Relaxed structures: ZrNiSi2

In ZrNiSi2, every Zr atom was replaced by Ti, Hf or Ta. Each began in the structure of ZrNiSi2, and the atoms and the lattice relaxed within its symmetry.

ZrNiSi2 (Cmcm), relaxed in PBEsol (our DFT code):
{"group": "Cmcm", "cell": {"a": 3.669, "b": 16.373, "c": 3.822}, "sites": [["Ni", "4c", 0, 0.3285, 0.75], ["Si", "4c", 0, 0.2522, 0.25], ["Si", "4c", 0, 0.4608, 0.75], ["Zr", "4c", 0, 0.0963, 0.75]]}

ZrNiSi2 (Cmcm), relaxed in r2SCAN+rVV10 (our DFT code):
{"group": "Cmcm", "cell": {"a": 3.688, "b": 16.422, "c": 3.814}, "sites": [["Ni", "4c", 0, 0.3284, 0.75], ["Si", "4c", 0, 0.2516, 0.25], ["Si", "4c", 0, 0.4606, 0.75], ["Zr", "4c", 0, 0.0958, 0.75]]}

ZrNiSi2 (Cmcm), relaxed in MS-B86bl (VASP):
{"group": "Cmcm", "cell": {"a": 3.702, "b": 16.422, "c": 3.832}, "sites": [["Ni", "4c", 0, 0.3282, 0.75], ["Si", "4c", 0, 0.2518, 0.25], ["Si", "4c", 0, 0.4607, 0.75], ["Zr", "4c", 0, 0.0971, 0.75]]}

ZrNiSi2 (Cmcm), relaxed in HSE06 (our DFT code):
{"group": "Cmcm", "cell": {"a": 3.677, "b": 16.462, "c": 3.809}, "sites": [["Ni", "4c", 0, 0.3285, 0.75], ["Si", "4c", 0, 0.2517, 0.25], ["Si", "4c", 0, 0.4604, 0.75], ["Zr", "4c", 0, 0.0955, 0.75]]}

TiNiSi2 (Cmcm), relaxed in PBEsol (our DFT code):
{"group": "Cmcm", "cell": {"a": 3.433, "b": 16.824, "c": 3.708}, "sites": [["Ni", "4c", 0, 0.3324, 0.75], ["Si", "4c", 0, 0.2556, 0.25], ["Si", "4c", 0, 0.4605, 0.75], ["Ti", "4c", 0, 0.0859, 0.75]]}

TiNiSi2 (Cmcm), relaxed in r2SCAN+rVV10 (our DFT code):
{"group": "Cmcm", "cell": {"a": 3.464, "b": 16.833, "c": 3.69}, "sites": [["Ni", "4c", 0, 0.3322, 0.75], ["Si", "4c", 0, 0.2543, 0.25], ["Si", "4c", 0, 0.4602, 0.75], ["Ti", "4c", 0, 0.0853, 0.75]]}

TiNiSi2 (Cmcm), relaxed in HSE06 (our DFT code):
{"group": "Cmcm", "cell": {"a": 3.449, "b": 16.848, "c": 3.685}, "sites": [["Ni", "4c", 0, 0.3325, 0.75], ["Si", "4c", 0, 0.2546, 0.25], ["Si", "4c", 0, 0.4602, 0.75], ["Ti", "4c", 0, 0.085, 0.75]]}

HfNiSi2 (Cmcm), relaxed in PBEsol (our DFT code):
{"group": "Cmcm", "cell": {"a": 3.61, "b": 16.508, "c": 3.791}, "sites": [["Hf", "4c", 0, 0.0943, 0.75], ["Ni", "4c", 0, 0.3302, 0.75], ["Si", "4c", 0, 0.2527, 0.25], ["Si", "4c", 0, 0.461, 0.75]]}

HfNiSi2 (Cmcm), relaxed in r2SCAN+rVV10 (our DFT code):
{"group": "Cmcm", "cell": {"a": 3.623, "b": 16.53, "c": 3.779}, "sites": [["Hf", "4c", 0, 0.0937, 0.75], ["Ni", "4c", 0, 0.3301, 0.75], ["Si", "4c", 0, 0.2521, 0.25], ["Si", "4c", 0, 0.4608, 0.75]]}

HfNiSi2 (Cmcm), relaxed in HSE06 (our DFT code):
{"group": "Cmcm", "cell": {"a": 3.633, "b": 16.557, "c": 3.784}, "sites": [["Hf", "4c", 0, 0.0939, 0.75], ["Ni", "4c", 0, 0.3299, 0.75], ["Si", "4c", 0, 0.252, 0.25], ["Si", "4c", 0, 0.4607, 0.75]]}

TaNiSi2 (Cmcm), relaxed in PBEsol (our DFT code) (doubtful: it relaxed to a cell whose proportions differ from the given one's by over 8%):
{"group": "Cmcm", "cell": {"a": 3.319, "b": 16.639, "c": 3.893}, "sites": [["Ni", "4c", 0, 0.3328, 0.75], ["Si", "4c", 0, 0.2629, 0.25], ["Si", "4c", 0, 0.462, 0.75], ["Ta", "4c", 0, 0.0849, 0.75]]}

TaNiSi2 (Cmcm), relaxed in r2SCAN+rVV10 (our DFT code):
{"group": "Cmcm", "cell": {"a": 3.44, "b": 16.802, "c": 3.744}, "sites": [["Ni", "4c", 0, 0.3322, 0.75], ["Si", "4c", 0, 0.257, 0.25], ["Si", "4c", 0, 0.4607, 0.75], ["Ta", "4c", 0, 0.0815, 0.75]]}

TaNiSi2 (Cmcm), relaxed in MS-B86bl (VASP) (doubtful: it relaxed to a cell whose proportions differ from the given one's by over 8%):
{"group": "Cmcm", "cell": {"a": 3.308, "b": 16.671, "c": 3.923}, "sites": [["Ni", "4c", 0, 0.3328, 0.75], ["Si", "4c", 0, 0.2634, 0.25], ["Si", "4c", 0, 0.4622, 0.75], ["Ta", "4c", 0, 0.0852, 0.75]]}

TaNiSi2 (Cmcm), relaxed in HSE06 (our DFT code):
{"group": "Cmcm", "cell": {"a": 3.446, "b": 16.798, "c": 3.744}, "sites": [["Ni", "4c", 0, 0.3321, 0.75], ["Si", "4c", 0, 0.2572, 0.25], ["Si", "4c", 0, 0.4606, 0.75], ["Ta", "4c", 0, 0.0815, 0.75]]}

TaNiSi2 (Cmcm), held on the lattice of ZrNiSi2, relaxed in r2SCAN (our DFT code):
{"group": "Cmcm", "cell": {"a": 3.698, "b": 16.46, "c": 3.819}, "sites": [["Ni", "4c", 0, 0.3303, 0.75], ["Si", "4c", 0, 0.2526, 0.25], ["Si", "4c", 0, 0.4607, 0.75], ["Ta", "4c", 0, 0.0793, 0.75]]}

TaNiSi2 (Cmcm), held on the lattice of ZrNiSi2, relaxed in PBEsol (our DFT code):
{"group": "Cmcm", "cell": {"a": 3.669, "b": 16.374, "c": 3.821}, "sites": [["Ni", "4c", 0, 0.3306, 0.75], ["Si", "4c", 0, 0.2535, 0.25], ["Si", "4c", 0, 0.4611, 0.75], ["Ta", "4c", 0, 0.0817, 0.75]]}

TaNiSi2 (Cmcm), held on the lattice of ZrNiSi2, relaxed in r2SCAN+rVV10 (our DFT code):
{"group": "Cmcm", "cell": {"a": 3.688, "b": 16.421, "c": 3.814}, "sites": [["Ni", "4c", 0, 0.3304, 0.75], ["Si", "4c", 0, 0.2528, 0.25], ["Si", "4c", 0, 0.4608, 0.75], ["Ta", "4c", 0, 0.0799, 0.75]]}

TaNiSi2 (Cmcm), held on the lattice of ZrNiSi2, relaxed in HSE06 (our DFT code):
{"group": "Cmcm", "cell": {"a": 3.677, "b": 16.46, "c": 3.809}, "sites": [["Ni", "4c", 0, 0.3306, 0.75], ["Si", "4c", 0, 0.253, 0.25], ["Si", "4c", 0, 0.4608, 0.75], ["Ta", "4c", 0, 0.0804, 0.75]]}
